Relaxed structures: TaWC2

Biaxial strain was applied to TaWC2 in the (001) plane. Positive strain is tensile. Indices refer to the conventional cell of the ordered crystal (C2/m). On the cubic axes of the simpler crystal in which Ta and W aren't told apart, (001) is of the type {311}. The atoms and the rest of the lattice relaxed, so that the only stress is the imposed one.

TaWC2 (C2/m), -0.75% biaxial strain in the (001) plane, relaxed in PBEsol (VASP):
{"group": "C2/m", "cell": {"a": 10.229, "b": 3.081, "c": 5.444, "beta": 100.28}, "sites": [["C", "2a", 0, 0, 0], ["C", "2d", 0, 0.5, 0.5], ["C", "4i", 0.2481, 0.5, 0.2461], ["Ta", "4i", 0.1225, 0.5, 0.8642], ["W", "4i", 0.1347, 0, 0.3812]]}

TaWC2 (C2/m), -1.5% biaxial strain in the (001) plane, relaxed in PBEsol (VASP):
{"group": "C2/m", "cell": {"a": 10.152, "b": 3.057, "c": 5.48, "beta": 100.4}, "sites": [["C", "2a", 0, 0, 0], ["C", "2d", 0, 0.5, 0.5], ["C", "4i", 0.2475, 0.5, 0.2451], ["Ta", "4i", 0.122, 0.5, 0.8627], ["W", "4i", 0.135, 0, 0.3827]]}

TaWC2 (C2/m), -2.25% biaxial strain in the (001) plane, relaxed in PBEsol (VASP):
{"group": "C2/m", "cell": {"a": 10.075, "b": 3.034, "c": 5.519, "beta": 100.55}, "sites": [["C", "2a", 0, 0, 0], ["C", "2d", 0, 0.5, 0.5], ["C", "4i", 0.2469, 0.5, 0.2439], ["Ta", "4i", 0.1214, 0.5, 0.8611], ["W", "4i", 0.1354, 0, 0.3841]]}

TaWC2 (C2/m), -2.25% biaxial strain in the (001) plane, other dimensions held, relaxed in PBEsol (VASP):
{"group": "C2/m", "cell": {"a": 10.075, "b": 3.034, "c": 5.408, "beta": 99.96}, "sites": [["C", "2a", 0, 0, 0], ["C", "2d", 0, 0.5, 0.5], ["C", "4i", 0.2471, 0.5, 0.2459], ["Ta", "4i", 0.1225, 0.5, 0.8648], ["W", "4i", 0.1324, 0, 0.3832]]}
